Relaxed structures: TiVGeSi3

Films of TiVGeSi3 with (100) faces were cut to different thicknesses. Each has the bulk's composition, and bare surfaces. Indices refer to the conventional cell of the ordered crystal (C2). The in-plane lattice was held at the bulk's, and all atoms relaxed.

The (100) surface of TiVGeSi3 (C2), 4.2 Å film, relaxed in PBE (GPAW):
12
Lattice="8.2476 0 0 0 4.887 0 0 0 15.0834" pbc="T T F"
Si 5.75 1.553 6.166
Ge 7.771 3.503 6.286
Si 4.456 4.31 6.366
Si 2.57 1.096 6.648
Ti 0.064 1.049 6.901
V 2.07 3.528 6.957
V 6.194 4.835 8.126
Ti 4.188 2.427 8.182
Si 6.694 2.379 8.435
Si 0.332 4.053 8.717
Ge 3.647 4.859 8.797
Si 1.626 1.922 8.917

The (100) surface of TiVGeSi3 (C2), 6.3 Å film, relaxed in PBE (GPAW):
18
Lattice="8.2476 0 0 0 4.887 0 0 0 17.1668" pbc="T T F"
Ge 7.586 3.625 6.34
Si 2.68 1.213 6.42
Ti 0.085 1.161 6.498
Si 5.663 1.288 6.527
Si 4.643 3.809 6.494
V 2.045 3.606 6.65
Si 1.335 2.317 8.583
Ti 4.165 2.317 8.583
Si 6.947 2.317 8.583
Si 0.665 4.761 8.583
Ge 3.372 4.761 8.583
V 6.155 4.761 8.583
V 2.045 1.028 10.517
Si 5.663 3.346 10.64
Si 4.643 0.825 10.673
Si 2.68 3.421 10.747
Ti 0.085 3.473 10.669
Ge 7.586 1.009 10.827

The (100) surface of TiVGeSi3 (C2), 8.3 Å film, relaxed in PBE (GPAW):
24
Lattice="8.2476 0 0 0 4.887 0 0 0 19.2501" pbc="T T F"
Ge 7.68 3.622 6.336
Si 5.684 1.309 6.398
Si 2.648 1.152 6.485
Si 4.579 3.98 6.452
Ti 0.098 1.151 6.556
V 2.06 3.565 6.736
Ti 4.162 2.334 8.433
Si 6.914 2.346 8.458
V 6.156 4.747 8.498
Si 0.69 4.66 8.614
Si 1.325 2.222 8.661
Ge 3.364 4.781 8.653
Ge 7.488 1.012 10.598
Si 4.814 1.133 10.636
Si 5.449 3.571 10.589
V 2.032 1.045 10.752
Si 2.79 3.447 10.792
Ti 0.039 3.459 10.817
V 6.184 2.228 12.514
Ti 4.222 4.642 12.695
Si 0.455 1.813 12.798
Si 6.772 4.641 12.765
Ge 3.556 2.17 12.914
Si 1.56 4.483 12.852
